Relaxed structures: IrRh6Zn

In IrRh6Zn, every Zn atom was replaced by Cd or In. Each began in the structure of IrRh6Zn, and the atoms and the lattice relaxed within its symmetry.

IrRh6Cd (P4/mmm), relaxed in PBEsol:
{"group": "P4/mmm", "cell": {"a": 3.827, "c": 7.726}, "sites": [["Cd", "1d", 0.5, 0.5, 0.5], ["Ir", "1c", 0.5, 0.5, 0], ["Rh", "1a", 0, 0, 0], ["Rh", "1b", 0, 0, 0.5], ["Rh", "4i", 0, 0.5, 0.2381]]}

IrRh6Cd (P4/mmm), relaxed in r2SCAN+SOC:
{"group": "P4/mmm", "cell": {"a": 3.85, "c": 7.771}, "sites": [["Cd", "1d", 0.5, 0.5, 0.5], ["Ir", "1c", 0.5, 0.5, 0], ["Rh", "1a", 0, 0, 0], ["Rh", "1b", 0, 0, 0.5], ["Rh", "4i", 0, 0.5, 0.2378]]}

IrRh6Cd (P4/mmm), relaxed in HSE06:
{"group": "P4/mmm", "cell": {"a": 3.831, "c": 7.737}, "sites": [["Cd", "1d", 0.5, 0.5, 0.5], ["Ir", "1c", 0.5, 0.5, 0], ["Rh", "1a", 0, 0, 0], ["Rh", "1b", 0, 0, 0.5], ["Rh", "4i", 0, 0.5, 0.2374]]}

IrRh6In (P4/mmm), relaxed in PBEsol:
{"group": "P4/mmm", "cell": {"a": 3.831, "c": 7.76}, "sites": [["In", "1d", 0.5, 0.5, 0.5], ["Ir", "1c", 0.5, 0.5, 0], ["Rh", "1a", 0, 0, 0], ["Rh", "1b", 0, 0, 0.5], ["Rh", "4i", 0, 0.5, 0.237]]}

IrRh6In (P4/mmm), relaxed in r2SCAN+SOC:
{"group": "P4/mmm", "cell": {"a": 3.852, "c": 7.799}, "sites": [["In", "1d", 0.5, 0.5, 0.5], ["Ir", "1c", 0.5, 0.5, 0], ["Rh", "1a", 0, 0, 0], ["Rh", "1b", 0, 0, 0.5], ["Rh", "4i", 0, 0.5, 0.2371]]}

IrRh6In (P4/mmm), relaxed in HSE06:
{"group": "P4/mmm", "cell": {"a": 3.834, "c": 7.745}, "sites": [["In", "1d", 0.5, 0.5, 0.5], ["Ir", "1c", 0.5, 0.5, 0], ["Rh", "1a", 0, 0, 0], ["Rh", "1b", 0, 0, 0.5], ["Rh", "4i", 0, 0.5, 0.2372]]}

IrRh6Cd (P4/mmm), held on the lattice of IrRh6Zn, relaxed in r2SCAN:
{"group": "P4/mmm", "cell": {"a": 3.8, "c": 7.617}, "sites": [["Cd", "1d", 0.5, 0.5, 0.5], ["Ir", "1c", 0.5, 0.5, 0], ["Rh", "1a", 0, 0, 0], ["Rh", "1b", 0, 0, 0.5], ["Rh", "4i", 0, 0.5, 0.2397]]}

IrRh6Cd (P4/mmm), held on the lattice of IrRh6Zn, relaxed in PBEsol:
{"group": "P4/mmm", "cell": {"a": 3.782, "c": 7.576}, "sites": [["Cd", "1d", 0.5, 0.5, 0.5], ["Ir", "1c", 0.5, 0.5, 0], ["Rh", "1a", 0, 0, 0], ["Rh", "1b", 0, 0, 0.5], ["Rh", "4i", 0, 0.5, 0.24]]}

IrRh6Cd (P4/mmm), held on the lattice of IrRh6Zn, relaxed in r2SCAN+SOC:
{"group": "P4/mmm", "cell": {"a": 3.802, "c": 7.618}, "sites": [["Cd", "1d", 0.5, 0.5, 0.5], ["Ir", "1c", 0.5, 0.5, 0], ["Rh", "1a", 0, 0, 0], ["Rh", "1b", 0, 0, 0.5], ["Rh", "4i", 0, 0.5, 0.2398]]}

IrRh6Cd (P4/mmm), held on the lattice of IrRh6Zn, relaxed in HSE06:
{"group": "P4/mmm", "cell": {"a": 3.783, "c": 7.594}, "sites": [["Cd", "1d", 0.5, 0.5, 0.5], ["Ir", "1c", 0.5, 0.5, 0], ["Rh", "1a", 0, 0, 0], ["Rh", "1b", 0, 0, 0.5], ["Rh", "4i", 0, 0.5, 0.2393]]}
